Relaxed structures: AlN

The amount of Zn in AlN was varied, by putting it in place of one Al atom in cells of 54, 32 and 16 atoms. In each cell the atoms and the lattice relaxed.

AlN (F-43m), relaxed in PBEsol (GPAW):
{"group": "F-43m", "cell": {"a": 4.389}, "sites": [["Al", "4a", 0, 0, 0], ["N", "4d", 0.25, 0.25, 0.75]]}

Zn substituting for Al in AlN (F-43m), 3.7% Zn, spin-polarized, relaxed in PBE (VASP):
{"group": "F-43m", "cell": {"a": 13.23}, "sites": [["Al", "16e", 0.1667, 0.1667, 0.3333], ["Al", "16e", 0.1667, 0.1667, 0.6667], ["Al", "24f", 0, 0, 0.3332], ["Al", "48h", 0.0004, 0.1671, 0.8329], ["N", "4d", 0.25, 0.25, 0.75], ["N", "16e", 0.0833, 0.0833, 0.4167], ["N", "16e", 0.0883, 0.0883, 0.0883], ["N", "24g", 0.0834, 0.25, 0.25], ["N", "48h", 0.0834, 0.0834, 0.7499], ["Zn", "4a", 0, 0, 0]]}

Zn substituting for Al in AlN (F-43m), 6.25% Zn, spin-polarized, relaxed in PBE (VASP):
{"group": "I-43m", "cell": {"a": 8.833}, "sites": [["Al", "6b", 0, 0, 0.5], ["Al", "24g", 0.0005, 0.2508, 0.2508], ["N", "8c", 0.1326, 0.1326, 0.8674], ["N", "24g", 0.1243, 0.1243, 0.375], ["Zn", "2a", 0, 0, 0]]}

Zn substituting for Al in AlN (F-43m), 12.5% Zn, spin-polarized, relaxed in PBE (VASP):
{"group": "F-43m", "cell": {"a": 8.86}, "sites": [["Al", "4b", 0, 0, 0.5], ["Al", "24g", 0.001, 0.25, 0.75], ["N", "16e", 0.125, 0.125, 0.625], ["N", "16e", 0.1311, 0.1311, 0.1311], ["Zn", "4a", 0, 0, 0]]}

Zn substituting for Al in AlN (F-43m), 12.5% Zn, spin-polarized, relaxed in PBEsol (GPAW):
{"group": "F-43m", "cell": {"a": 8.821}, "sites": [["Al", "4b", 0, 0, 0.5], ["Al", "24g", 0.001, 0.25, 0.75], ["N", "16e", 0.125, 0.125, 0.625], ["N", "16e", 0.1301, 0.1301, 0.1301], ["Zn", "4a", 0, 0, 0]]}
